Crystal record: PdGaF6 (P-1)

The starting structure is a calculated one from the Alexandria database (agm002389526).

Our DFT code relaxed the cell in r2SCAN, with our DFT code's soft PAW datasets, plane waves to 500 eV, Gaussian smearing of 0.1 eV. That geometry also served for the hybrid HSE06 (our DFT code). A copy was also relaxed with PBEsol (our DFT code) and the machine-learned potential PET-MAD-S 1.6.

Computing times, on virtual CPUs of a shared AMD EPYC server
Method | k-points | One run
r2SCAN (our DFT code) | 9×11×9 | 2.9 min on 1 CPU
r2SCAN (VASP) | 9×11×9 | not given
PBEsol (our DFT code) | 9×11×9 | 2 min on 1 CPU
MS-PBEl (VASP) | 9×11×9 | not given
r2SCAN+SOC (our DFT code) | 9×11×9 | 92 s on 6 CPUs
HSE06 (our DFT code) | 9×10×9 | 1.9 min on 8 CPUs
PET-MAD-S 1.6 | n/a | under 1 s on 1 CPU
PBEsol+DMFT (w2dynamics) | 8×8×8 | not given
One run is the wall time to compute the 8-atom cell from scratch, at fixed geometry with those k-points, plus any analysis of its bands, orbitals and charges, which differs between methods. DMFT's k-points and times are for primitive cells, which can have fewer atoms, and one run covers its bands and all the iterations of its loop.

HSE06 tends to make a metal's bands too wide and its moments too large, so a GGA is often nearer to measurement. The density of states is a broadened average over interpolated bands, and can be 20% or more from the value at the Fermi level itself.

{"space_group": "P-1 (No. 2)", "abc_angstrom": [4.926, 4.938, 5.307], "angles": [62.91, 89.62, 61.22], "sites": [["F", "2i", 0.1159, 0.1385, 0.2556], ["F", "2i", 0.2524, 0.149, 0.7445], ["F", "2i", 0.4142, 0.46, 0.2693], ["Ga", "1f", 0.5, 0, 0.5], ["Pd", "1a", 0, 0, 0]]}

Formation energy (eV/atom): r2SCAN gives −2.092, PBEsol gives −1.862, PET-MAD-S 1.6 gives −2.106
Volume per atom (Å³): r2SCAN gives 12.11, PBEsol gives 12.37, PET-MAD-S 1.6 gives 12.11
Bulk modulus (GPa): PBEsol gives 34, PET-MAD-S 1.6 gives 42
Density of states at E_F (states/eV per atom): r2SCAN gives 0.60, HSE06 gives 0.51, PBEsol gives 0.59
Shear modulus (GPa): PBEsol gives 29, PET-MAD-S 1.6 gives 33
Debye temperature from elasticity (K): PBEsol gives 345, PET-MAD-S 1.6 gives 367

It has no band gap in r2SCAN, and the states at the Fermi level are mainly Pd d and F p. It has none in HSE06 either. Dynamical mean-field theory (PBEsol+DMFT in w2dynamics; U = 5.2 eV and J = 0.7 eV on Pd d; a static U of 12 eV on F p) describes the paramagnet at 600 K. Such results depend on U and J, and a gap is typically 0.6 eV off. The paramagnet is an insulator, whose states are 68% Pd d just below the gap and 72% just above. It has a gap of about 1.1 eV and unscreened d moments of up to 0.9 μB.

At 0 K, PBEsol finds no imaginary vibration at the zone centre.